Relaxed structures: MoPd4

One point defect at a time was put into MoPd4: Mo vacancy; Pd-on-Mo antisite; Pd vacancy (next to 12 Pd). The perfect cell has 35 atoms. Its lattice was held, and the atoms relaxed.

A neutral Mo vacancy in MoPd4 (R-3m), 35-atom cell, relaxed in r2SCAN:
{"group": "R-3", "cell": {"a": 7.309, "c": 33.99}, "sites": [["Mo", "18f", 0.0535, 0.8232, 0.6664], ["Pd", "6c", 0, 0, 0.2001], ["Pd", "6c", 0, 0, 0.3993], ["Pd", "18f", 0.0455, 0.811, 0.0621], ["Pd", "18f", 0.0464, 0.8076, 0.4662], ["Pd", "18f", 0.0474, 0.8101, 0.8681], ["Pd", "18f", 0.0498, 0.8101, 0.2684]]}

A neutral Mo vacancy in MoPd4 (R-3m), 35-atom cell, relaxed in PBEsol:
{"group": "R-3", "cell": {"a": 7.258, "c": 33.691}, "sites": [["Mo", "18f", 0.051, 0.8174, 0.6665], ["Pd", "6c", 0, 0, 0.2], ["Pd", "6c", 0, 0, 0.399], ["Pd", "18f", 0.0461, 0.8111, 0.0628], ["Pd", "18f", 0.0464, 0.8079, 0.4663], ["Pd", "18f", 0.0475, 0.81, 0.8678], ["Pd", "18f", 0.0491, 0.8098, 0.2682]]}

A neutral Pd-on-Mo antisite in MoPd4 (R-3m), 35-atom cell, relaxed in r2SCAN:
{"group": "R-3", "cell": {"a": 7.309, "c": 33.99}, "sites": [["Mo", "18f", 0.0513, 0.8205, 0.6664], ["Pd", "3a", 0, 0, 0], ["Pd", "6c", 0, 0, 0.2004], ["Pd", "6c", 0, 0, 0.399], ["Pd", "18f", 0.0468, 0.8085, 0.4663], ["Pd", "18f", 0.0471, 0.8089, 0.2684], ["Pd", "18f", 0.0473, 0.8096, 0.8673], ["Pd", "18f", 0.0474, 0.8059, 0.0646]]}

A neutral Pd-on-Mo antisite in MoPd4 (R-3m), 35-atom cell, relaxed in PBEsol:
{"group": "R-3", "cell": {"a": 7.258, "c": 33.691}, "sites": [["Mo", "18f", 0.049, 0.8156, 0.6666], ["Pd", "3a", 0, 0, 0], ["Pd", "6c", 0, 0, 0.2003], ["Pd", "6c", 0, 0, 0.3988], ["Pd", "18f", 0.0467, 0.8087, 0.2681], ["Pd", "18f", 0.0469, 0.8087, 0.4663], ["Pd", "18f", 0.0474, 0.8096, 0.8671], ["Pd", "18f", 0.0478, 0.8063, 0.065]]}

A neutral Pd vacancy (next to 12 Pd) in MoPd4 (R-3m), 35-atom cell, relaxed in r2SCAN:
{"group": "R3", "cell": {"a": 7.309, "c": 33.99}, "sites": [["Mo", "3a", 0, 0, 0.8573], ["Mo", "9b", 0.044, 0.8063, 0.5235], ["Mo", "9b", 0.1426, 0.4278, 0.857], ["Pd", "3a", 0, 0, 0.2554], ["Pd", "3a", 0, 0, 0.4583], ["Pd", "3a", 0, 0, 0.6571], ["Pd", "9b", 0.0473, 0.809, 0.3237], ["Pd", "9b", 0.0474, 0.8093, 0.9223], ["Pd", "9b", 0.0475, 0.8087, 0.1248], ["Pd", "9b", 0.0498, 0.807, 0.7243], ["Pd", "9b", 0.1401, 0.4236, 0.0575], ["Pd", "9b", 0.1418, 0.4285, 0.4584], ["Pd", "9b", 0.1424, 0.429, 0.2555], ["Pd", "9b", 0.1454, 0.4312, 0.6577]]}

A neutral Pd vacancy (next to 12 Pd) in MoPd4 (R-3m), 35-atom cell, relaxed in PBEsol:
{"group": "R3", "cell": {"a": 7.258, "c": 33.691}, "sites": [["Mo", "3a", 0, 0, 0.4287], ["Mo", "9b", 0.0451, 0.8073, 0.095], ["Mo", "9b", 0.143, 0.4282, 0.4284], ["Pd", "3a", 0, 0, 0.0296], ["Pd", "3a", 0, 0, 0.2286], ["Pd", "3a", 0, 0, 0.8271], ["Pd", "9b", 0.0473, 0.809, 0.8952], ["Pd", "9b", 0.0474, 0.8093, 0.4939], ["Pd", "9b", 0.0476, 0.8088, 0.6961], ["Pd", "9b", 0.0497, 0.8073, 0.2956], ["Pd", "9b", 0.1404, 0.424, 0.6288], ["Pd", "9b", 0.1419, 0.4286, 0.0296], ["Pd", "9b", 0.1424, 0.4289, 0.8271], ["Pd", "9b", 0.1453, 0.4312, 0.2292]]}
